Relaxed structures: LiSbO2

Biaxial strain was applied to LiSbO2 in the (001) plane. Positive strain is tensile. Indices refer to the conventional cell of the ordered crystal (Pmma). The atoms and the rest of the lattice relaxed, so that the only stress is the imposed one.

LiSbO2 (Pmma), unstable to distortion according to a learned potential, relaxed in PBE (VASP):
{"group": "Pmma", "cell": {"a": 4.214, "b": 4.297, "c": 6.271}, "sites": [["Li", "2f", 0.25, 0.5, 0.3714], ["O", "2e", 0.25, 0, 0.3846], ["O", "2f", 0.25, 0.5, 0.6797], ["Sb", "2e", 0.25, 0, 0.7278]]}

LiSbO2 (Pmma), +1% biaxial strain in the (001) plane, relaxed in PBE (VASP):
{"group": "Pmma", "cell": {"a": 4.256, "b": 4.34, "c": 6.218}, "sites": [["Li", "2f", 0.25, 0.5, 0.3696], ["O", "2e", 0.25, 0, 0.3836], ["O", "2f", 0.25, 0.5, 0.6812], ["Sb", "2e", 0.25, 0, 0.7264]]}

LiSbO2 (Pmma), +2% biaxial strain in the (001) plane, relaxed in PBE (VASP):
{"group": "Pmma", "cell": {"a": 4.299, "b": 4.383, "c": 6.17}, "sites": [["Li", "2f", 0.25, 0.5, 0.368], ["O", "2e", 0.25, 0, 0.3825], ["O", "2f", 0.25, 0.5, 0.6825], ["Sb", "2e", 0.25, 0, 0.7252]]}

LiSbO2 (Pmma), +3% biaxial strain in the (001) plane, relaxed in PBE (VASP):
{"group": "Pmma", "cell": {"a": 4.341, "b": 4.426, "c": 6.11}, "sites": [["Li", "2f", 0.25, 0.5, 0.366], ["O", "2e", 0.25, 0, 0.3809], ["O", "2f", 0.25, 0.5, 0.6842], ["Sb", "2e", 0.25, 0, 0.7247]]}

LiSbO2 (Pmma), +3% biaxial strain in the (001) plane, other dimensions held, relaxed in PBE (VASP):
{"group": "Pmma", "cell": {"a": 4.341, "b": 4.426, "c": 6.27}, "sites": [["Li", "2f", 0.25, 0.5, 0.3701], ["O", "2e", 0.25, 0, 0.384], ["O", "2f", 0.25, 0.5, 0.6796], ["Sb", "2e", 0.25, 0, 0.7192]]}
